Relaxed structures: Pb4SnS2Se3

One point defect at a time was put into Pb4SnS2Se3: Pb vacancy (site 2 of 2); O interstitial. The perfect cell has 30 atoms. Its lattice was held, and the atoms relaxed.

Pb4SnS2Se3 (C2/m), relaxed in r2SCAN (VASP):
{"group": "C2/m", "cell": {"a": 7.428, "b": 4.289, "c": 17.684, "beta": 98.05}, "sites": [["Pb", "4i", 0.099, 0.5, 0.7971], ["Pb", "4i", 0.2011, 0, 0.604], ["S", "4i", 0.0997, 0, 0.2994], ["Se", "2d", 0, 0.5, 0.5], ["Se", "4i", 0.1994, 0.5, 0.0983], ["Sn", "2a", 0, 0, 0]]}

Pb4SnS2Se3 (C2/m), relaxed in PBE (VASP):
{"group": "C2/m", "cell": {"a": 7.472, "b": 4.314, "c": 17.794, "beta": 98.05}, "sites": [["Pb", "4i", 0.099, 0.5, 0.7969], ["Pb", "4i", 0.2011, 0, 0.6041], ["S", "4i", 0.0997, 0, 0.2994], ["Se", "2d", 0, 0.5, 0.5], ["Se", "4i", 0.1994, 0.5, 0.0983], ["Sn", "2a", 0, 0, 0]]}

A neutral Pb vacancy (site 2 of 2) in Pb4SnS2Se3 (C2/m), 30-atom cell, relaxed in r2SCAN (VASP):
29
Lattice="-6.4328 -3.714 0 -6.4328 3.714 0 2.1443 -1.238 -17.5102" pbc="T T T"
Se -0.125 0.072 -15.967
Se -8.533 -0.019 -15.881
Se -4.25 -0.028 -15.881
Pb -4.308 -2.485 -13.879
Pb -6.435 1.259 -13.879
Pb -2.183 1.26 -13.907
S -2.19 -1.265 -12.374
S -6.432 -1.185 -12.374
S -4.326 2.497 -12.395
Pb -8.597 0.006 -10.44
Pb -4.304 0.014 -10.44
Pb -0.026 0.015 -10.409
Se -4.312 -2.419 -8.809
Se -6.494 1.23 -8.809
Se -2.128 1.229 -8.767
Pb -6.439 -1.263 -6.933
Pb -2.125 -1.22 -6.933
S -0.112 0.064 -5.228
S -4.285 -0.183 -5.135
S -8.417 0.089 -5.135
Pb -4.252 -2.535 -3.67
Pb -6.364 1.236 -3.67
Pb -2.104 1.215 -3.645
Se -6.466 -1.176 -1.69
Se -2.215 -1.24 -1.69
Se -4.154 2.399 -1.478
Sn -8.551 -0.001 -0.016
Sn -4.275 -0.023 -0.016
Sn -6.398 3.694 -0.004

A neutral Pb vacancy (site 2 of 2) in Pb4SnS2Se3 (C2/m), 30-atom cell, relaxed in PBE (VASP):
29
Lattice="-6.471 -3.736 0 -6.471 3.736 0 2.157 -1.2453 -17.6185" pbc="T T T"
Se -8.589 -0.015 -15.968
Se -4.282 -0.027 -15.968
Se -0.11 0.063 -16.043
Pb -4.343 -2.497 -13.97
Pb -6.48 1.274 -13.97
Pb -2.2 1.27 -13.99
S -4.353 2.513 -12.473
S -2.2 -1.266 -12.442
S -6.475 -1.198 -12.442
Pb -8.648 0.007 -10.516
Pb -4.33 0.014 -10.516
Pb -0.028 0.016 -10.484
Se -4.333 -2.424 -8.869
Se -6.538 1.228 -8.869
Se -2.133 1.232 -8.827
Pb -6.472 -1.274 -6.971
Pb -2.133 -1.23 -6.971
S -0.109 0.063 -5.25
S -4.304 -0.192 -5.17
S -8.457 0.087 -5.17
Pb -4.274 -2.552 -3.684
Pb -6.398 1.241 -3.684
Pb -2.12 1.224 -3.67
Se -6.497 -1.2 -1.707
Se -2.209 -1.245 -1.707
Se -4.195 2.422 -1.51
Sn -8.608 0.006 -0.013
Sn -4.309 -0.02 -0.013
Sn -6.45 3.724 -0.008

A neutral O interstitial in Pb4SnS2Se3 (C2/m), 30-atom cell, relaxed in r2SCAN (VASP):
31
Lattice="-6.4328 -3.714 0 -6.4328 3.714 0 2.1443 -1.238 -17.5102" pbc="T T T"
Se -4.315 0.064 -15.898
Se -8.647 -0.021 -15.809
Se -0.017 -0.021 -15.773
Pb -4.327 -2.433 -14.137
Pb -6.494 1.107 -14.031
Pb -2.169 1.113 -14.019
O -4.358 1.366 -12.668
S -6.489 -1.273 -12.21
S -2.139 -1.26 -12.228
S -10.738 -0.782 -12.14
Pb -4.32 -0.144 -10.639
Pb -8.474 -0.001 -10.495
Pb -0.146 0 -10.507
Se -4.319 -2.469 -8.715
Se -8.643 -2.428 -8.674
Se -6.415 1.278 -8.674
Pb -6.461 -1.26 -6.944
Pb -2.174 -1.253 -6.939
Pb -4.319 2.473 -6.928
S -6.477 -3.674 -5.215
S -8.604 0.036 -5.2
S -4.305 0.023 -5.204
Pb -4.319 -2.492 -3.595
Pb -6.467 1.221 -3.592
Pb -2.179 1.211 -3.602
Se -6.466 -1.189 -1.72
Se -2.184 -1.238 -1.733
Se -4.317 2.488 -1.721
Sn -8.619 -0.053 -0.09
Sn -4.334 -0.05 -0.087
Sn -6.463 3.664 -0.063

A neutral O interstitial in Pb4SnS2Se3 (C2/m), 30-atom cell, relaxed in PBE (VASP):
31
Lattice="-6.471 -3.736 0 -6.471 3.736 0 2.157 -1.2453 -17.6185" pbc="T T T"
Se -4.341 0.056 -15.999
Se -8.689 -0.028 -15.905
Se -0.019 -0.029 -15.879
Pb -4.351 -2.443 -14.225
Pb -6.536 1.11 -14.114
Pb -2.172 1.116 -14.106
O -4.375 1.406 -12.723
S -6.535 -1.287 -12.297
S -2.147 -1.275 -12.312
S -10.807 -0.751 -12.198
Pb -4.346 -0.156 -10.692
Pb -8.524 -0.001 -10.56
Pb -0.155 0 -10.568
Se -4.345 -2.491 -8.766
Se -6.447 1.282 -8.733
Se -2.235 1.288 -8.734
Pb -6.503 -1.268 -6.984
Pb -2.187 -1.262 -6.978
Pb -4.346 2.485 -6.963
S -6.513 -3.702 -5.249
S -8.654 0.031 -5.237
S -4.334 0.015 -5.243
Pb -4.346 -2.504 -3.619
Pb -6.506 1.229 -3.615
Pb -2.192 1.222 -3.625
Se -6.506 -1.211 -1.737
Se -2.193 -1.244 -1.749
Se -4.343 2.497 -1.738
Sn -8.669 -0.044 -0.085
Sn -4.357 -0.038 -0.084
Sn -6.502 3.697 -0.074
